Cubic Mo2Co21C6 from first principles

The starting structure is that of Mo2Co21B6 (Fm-3m), with B replaced by C.

VASP relaxed the atoms and the lattice in PBE, with PBE PAW potentials (C, Co, Mo_pv), a 520 eV cutoff, Gaussian smearing of 0.1 eV and 5×5×5 k-points along the computed cell's own vectors. The spins are collinear and spin–orbit coupling is left out, so no moment has an orbital part. An atom's moment is the part within a sphere round it, so the atoms' moments needn't add up to the cell's. In a test, such moments on V to Ni lay typically 0.2 to 0.4 μB from measured ordered moments.

Computing times, on virtual CPUs of a shared server
Method | k-points | Work | Runs | Total CPU time
PBE (VASP) | 5×5×5 | 1 cell of 29 atoms, relaxed | 4 | 25 h
A total includes any relaxation, mostly from another method's geometry, and further runs for band edges, spin states, other properties or references, whose cells and meshes can differ.

The PBE formation energy is against the pure elements, each relaxed by the same method, and has no fitted corrections. In a test on known compounds, such values lay typically 0.05 eV per atom from measured enthalpies, and over 0.18 in one case of ten.

Net spin moment of the 29-atom cell: PBE gives 17.08 μB
Formation energy: PBE gives 0.059 eV/atom
Volume: PBE gives 9.54 Å³ per atom

In PBE the state given has parallel spins, and no gap or one of under 0.1 eV. Its spins started with sizes of 2.5 μB on Co. The crystal was first relaxed from a start with parallel spins, and two other patterns of signs were then tried at that geometry. Both ended with much the same moments as the first. An order that wasn't tried may lie lower. The relaxation kept the symmetry of the atoms and their starting spins. Any distortions of under 0.02 Å were then averaged out.

As the formation energy is positive, the crystal is unstable against its elements in this method.

The crystal is cubic (Fm-3m). Its 29-atom cell in extended XYZ format, in Å:
29
Lattice="0 5.1712 5.1712 5.1712 0 5.1712 5.1712 5.1712 0" pbc="T T T"
C 5.171 5.171 7.492
C 5.171 2.85 5.171
C 2.85 5.171 5.171
C 5.171 5.171 2.85
C 5.171 7.492 5.171
C 7.492 5.171 5.171
Co 0 0 0
Co 3.966 3.966 6.377
Co 3.966 6.377 3.966
Co 6.377 3.966 3.966
Co 6.377 6.377 6.377
Co 6.377 6.377 3.966
Co 6.377 3.966 6.377
Co 3.966 6.377 6.377
Co 3.966 3.966 3.966
Co 1.741 1.741 0
Co 1.741 5.171 3.43
Co 5.171 1.741 3.43
Co 1.741 3.43 5.171
Co 1.741 0 1.741
Co 5.171 3.43 1.741
Co 3.43 1.741 5.171
Co 3.43 5.171 1.741
Co 0 1.741 1.741
Co 3.43 3.43 0
Co 3.43 0 3.43
Co 0 3.43 3.43
Mo 7.757 7.757 7.757
Mo 2.586 2.586 2.586

Spin moments in μB, in the same order of atoms:
PBE: −0.01 −0.01 −0.01 −0.01 −0.01 −0.01 1.64 0.15 0.15 0.15 0.15 0.15 0.15 0.15 0.15 1.22 1.22 1.22 1.22 1.22 1.22 1.22 1.22 1.22 1.22 1.22 1.22 −0.10 −0.10